Relaxed structures: GaAlPSb

In GaAlPSb, every Al atom was replaced by B or In. Each began in the structure of GaAlPSb, and the atoms and the lattice relaxed within its symmetry.

GaAlPSb (I212121), relaxed in HSE06 (our DFT code):
{"group": "I2_12_12_1", "cell": {"a": 5.799, "b": 5.8, "c": 11.659}, "sites": [["Al", "4c", 0, 0.25, 0.6403], ["Ga", "4c", 0, 0.25, 0.1364], ["P", "4a", 0.2482, 0.5, 0.25], ["Sb", "4b", 0.25, 0.0028, 0.5]]}

GaAlPSb (I212121), relaxed in PBEsol (our DFT code):
{"group": "I2_12_12_1", "cell": {"a": 5.781, "b": 5.781, "c": 11.622}, "sites": [["Al", "4c", 0, 0.25, 0.1091], ["Ga", "4c", 0, 0.25, 0.6136], ["P", "4b", 0.25, 0.4964, 0.5], ["Sb", "4a", 0.2476, 0, 0.25]]}

GaAlPSb (I212121), relaxed in r2SCAN (our DFT code):
{"group": "I2_12_12_1", "cell": {"a": 5.797, "b": 5.798, "c": 11.659}, "sites": [["Al", "4c", 0, 0.25, 0.6405], ["Ga", "4c", 0, 0.25, 0.1364], ["P", "4a", 0.2475, 0.5, 0.25], ["Sb", "4b", 0.25, 0.0024, 0.5]]}

GaAlPSb (I212121), relaxed in LDA (GPAW):
{"group": "I2_12_12_1", "cell": {"a": 5.741, "b": 5.742, "c": 11.535}, "sites": [["Al", "4c", 0, 0.25, 0.6408], ["Ga", "4c", 0, 0.25, 0.1352], ["P", "4a", 0.2474, 0.5, 0.25], ["Sb", "4b", 0.25, 0.0031, 0.5]]}

GaAlPSb (I212121), relaxed in r2SCAN+SOC (our DFT code):
{"group": "I2_12_12_1", "cell": {"a": 5.797, "b": 5.798, "c": 11.658}, "sites": [["Al", "4c", 0, 0.25, 0.6405], ["Ga", "4c", 0, 0.25, 0.1364], ["P", "4a", 0.2475, 0.5, 0.25], ["Sb", "4b", 0.25, 0.0024, 0.5]]}

GaBPSb (I212121), relaxed in HSE06 (our DFT code):
{"group": "I2_12_12_1", "cell": {"a": 5.32, "b": 5.409, "c": 10.469}, "sites": [["B", "4c", 0, 0.25, 0.1073], ["Ga", "4c", 0, 0.25, 0.6109], ["P", "4b", 0.25, 0.4416, 0], ["Sb", "4a", 0.1979, 0, 0.25]]}

GaBPSb (I212121), relaxed in PBEsol (our DFT code):
{"group": "I2_12_12_1", "cell": {"a": 5.295, "b": 5.397, "c": 10.436}, "sites": [["B", "4c", 0, 0.25, 0.1068], ["Ga", "4c", 0, 0.25, 0.6101], ["P", "4b", 0.25, 0.4407, 0], ["Sb", "4a", 0.1976, 0, 0.25]]}

GaBPSb (I212121), relaxed in r2SCAN (our DFT code):
{"group": "I2_12_12_1", "cell": {"a": 5.326, "b": 5.413, "c": 10.505}, "sites": [["B", "4c", 0, 0.25, 0.1071], ["Ga", "4c", 0, 0.25, 0.611], ["P", "4b", 0.25, 0.443, 0], ["Sb", "4a", 0.1997, 0, 0.25]]}

GaBPSb (I212121), relaxed in LDA (GPAW):
{"group": "I2_12_12_1", "cell": {"a": 5.261, "b": 5.365, "c": 10.349}, "sites": [["B", "4c", 0, 0.25, 0.1071], ["Ga", "4c", 0, 0.25, 0.6111], ["P", "4b", 0.25, 0.4394, 0], ["Sb", "4a", 0.1968, 0, 0.25]]}

GaBPSb (I212121), relaxed in r2SCAN+SOC (our DFT code):
{"group": "I2_12_12_1", "cell": {"a": 5.325, "b": 5.412, "c": 10.505}, "sites": [["B", "4c", 0, 0.25, 0.1071], ["Ga", "4c", 0, 0.25, 0.611], ["P", "4b", 0.25, 0.4431, 0], ["Sb", "4a", 0.1998, 0, 0.25]]}

GaInPSb (I212121), relaxed in HSE06 (our DFT code):
{"group": "I2_12_12_1", "cell": {"a": 6.007, "b": 6.017, "c": 11.997}, "sites": [["Ga", "4c", 0, 0.25, 0.6105], ["In", "4c", 0, 0.25, 0.1142], ["P", "4b", 0.25, 0.4763, 0.5], ["Sb", "4a", 0.2244, 0, 0.75]]}

GaInPSb (I212121), relaxed in PBEsol (our DFT code):
{"group": "I2_12_12_1", "cell": {"a": 5.981, "b": 5.989, "c": 11.948}, "sites": [["Ga", "4c", 0, 0.25, 0.61], ["In", "4c", 0, 0.25, 0.114], ["P", "4b", 0.25, 0.4757, 0.5], ["Sb", "4a", 0.2231, 0, 0.75]]}

GaInPSb (I212121), relaxed in r2SCAN (our DFT code):
{"group": "I2_12_12_1", "cell": {"a": 6.008, "b": 6.02, "c": 11.988}, "sites": [["Ga", "4c", 0, 0.25, 0.6104], ["In", "4c", 0, 0.25, 0.114], ["P", "4b", 0.25, 0.4748, 0.5], ["Sb", "4a", 0.2235, 0, 0.75]]}

GaInPSb (I212121), relaxed in r2SCAN+SOC (our DFT code):
{"group": "I2_12_12_1", "cell": {"a": 6.006, "b": 6.019, "c": 11.986}, "sites": [["Ga", "4c", 0, 0.25, 0.6105], ["In", "4c", 0, 0.25, 0.114], ["P", "4b", 0.25, 0.4748, 0.5], ["Sb", "4a", 0.2236, 0, 0.75]]}

GaInPSb (I212121), relaxed in LDA (CP2K):
{"group": "I2_12_12_1", "cell": {"a": 5.937, "b": 5.949, "c": 11.847}, "sites": [["Ga", "4c", 0, 0.25, 0.6106], ["In", "4c", 0, 0.25, 0.114], ["P", "4b", 0.25, 0.4754, 0.5], ["Sb", "4a", 0.2238, 0, 0.75]]}
